Monoclinic Ti4Pt3NiSi8 from first principles

The starting structure is that of PtSi (Pnma), with 1/2 of the Pt replaced by Ti and 1/8 of the Pt replaced by Ni in one ordered arrangement.

How was it computed?
Structure relaxed by PBE in a DFT program. Also run on that structure: r2SCAN. Relaxed separately: the machine-learned potential PET-OMat-S.

Computing times, on virtual CPUs of a shared Intel Xeon (Granite Rapids) server
Method | k-points | One run
PBE | 5×8×3 | 4.1 min on 1 CPU
r2SCAN | 5×8×3 | 3.9 min on 1 CPU
PET-OMat-S | n/a | under 1 s on 1 CPU
One run is the wall time to compute the 16-atom cell from scratch, at fixed geometry with those k-points, plus any analysis of its bands, orbitals and charges, which differs between methods.

The density of states is a broadened average over interpolated bands, and can be 20% or more from the value at the Fermi level itself. The properties listed below are for a state with no moment on Ni. The k-mesh alone can make changes of about 3% in the density of states, so its trend here is hardly resolved.

Where are the atoms?
The crystal is monoclinic (Pm). Its primitive cell in extended XYZ format, in Å:
16
Lattice="-0.4167 0 -5.7786 0 3.6268 0 11.7199 0 -0.0001" pbc="T T T"
Si 3.558 1.813 -5.184
Si 1.981 0 -0.113
Si 1.192 1.813 -3.623
Si 4.667 0 -2.485
Si 9.398 1.813 -5.4
Si 7.596 0 -0.789
Si 6.539 1.813 -3.606
Si 10.369 0 -1.557
Ti 2.927 1.813 -1.763
Ti 11.075 0 -4.129
Ti 8.807 1.813 -2.253
Ti 0.244 1.813 -1.056
Ni 2.724 0 -3.859
Pt 5.787 1.813 -1.314
Pt 8.188 0 -4.29
Pt 5.375 0 -4.809

What is known of its stability?
At 0 K, PET-OMat-S finds no imaginary vibration in a supercell of 64 atoms.

What does the calculation predict?
Method | Formation energy (eV/atom) | Volume per atom (Å³) | Bulk modulus (GPa) | Density of states within 0.4 eV of E_F (states/eV per atom)
PBE | −0.492 | 15.35 | n/a | 0.59
PET-OMat-S | −0.500 | 15.35 | 134 | n/a
r2SCAN | n/a | n/a | n/a | 0.53

It has no band gap in PBE.